Magnetic moments of Cr2RuBC (Pnnm)

The starting structure is that of V2IrB2 (Pnnm), with V replaced by Cr, the B on one of its sites replaced by C, and Ir replaced by Ru.

Method
VASP relaxed the atoms and the lattice in PBE, with PBE PAW potentials (B, C, Cr_pv, Ru_pv), a 520 eV cutoff, Gaussian smearing of 0.1 eV and 4×3×9 k-points along the computed cell's own vectors. The spins are collinear and spin–orbit coupling is left out, so no moment has an orbital part. An atom's moment is the part within a sphere round it, so the atoms' moments needn't add up to the cell's. In a test, a search of spin orders like the one below ended with antiparallel spins for three in four known antiferromagnets, and with parallel ones for seven in eight ferromagnets.

Computing times, on virtual CPUs of a shared server
Method | k-points | Work | Runs | Total CPU time
PBE (VASP) | 4×3×9 | 1 cell of 20 atoms, relaxed | 8 | 3.5 h
A total includes any relaxation, mostly from another method's geometry, and further runs for band edges, spin states, other properties or references, whose cells and meshes can differ.

The PBE formation energy is against the pure elements, each relaxed by the same method, and has no fitted corrections. In a test on known compounds, such values lay typically 0.05 eV per atom from measured enthalpies, and over 0.18 in one case of ten. It doesn't show whether the crystal is stable against other compounds.

Structure
The crystal is orthorhombic (Pnnm). Its 20-atom cell in extended XYZ format, in Å:
20
Lattice="6.9921 0 0 0 9.599 0 0 0 2.8646" pbc="T T T"
B 1.052 2.418 1.432
B 5.94 7.181 1.432
B 2.444 7.217 0
B 4.548 2.382 0
C 1.125 4.064 1.432
C 5.867 5.535 1.432
C 2.371 8.863 0
C 4.621 0.736 0
Cr 5.9 1.48 1.432
Cr 1.093 8.119 1.432
Cr 4.589 6.28 0
Cr 2.403 3.319 0
Cr 3.694 8.28 1.432
Cr 3.298 1.319 1.432
Cr 6.794 3.48 0
Cr 0.198 6.119 0
Ru 4.57 3.952 1.432
Ru 2.422 5.647 1.432
Ru 5.919 8.752 0
Ru 1.074 0.847 0

Spin moments in μB, in the same order of atoms:
PBE: 0.00 0.00 0.00 0.00 0.00 0.00 0.00 0.00 0.00 0.00 0.00 0.00 0.00 0.00 0.00 0.00 0.00 0.00 0.00 0.00

Results
Property | Method and value
Net spin moment of the 20-atom cell | PBE gives 0.00 μB
Formation energy | PBE gives −0.042 eV/atom
Volume | PBE gives 9.61 Å³ per atom

In PBE the state given has no atom with a moment of 0.1 μB or more, and no gap or one of under 0.1 eV. Its spins started with sizes of 3 μB on Cr. The crystal was first relaxed from a start with parallel spins, and two other patterns of signs were then tried at that geometry. The first state is the one given. The nearest other had antiparallel spins that cancel, and lay within 1 meV per atom of Cr of it, above or below. So small a difference leaves the true order open. The relaxation kept the symmetry of the atoms and their starting spins. Any distortions of under 0.02 Å were then averaged out.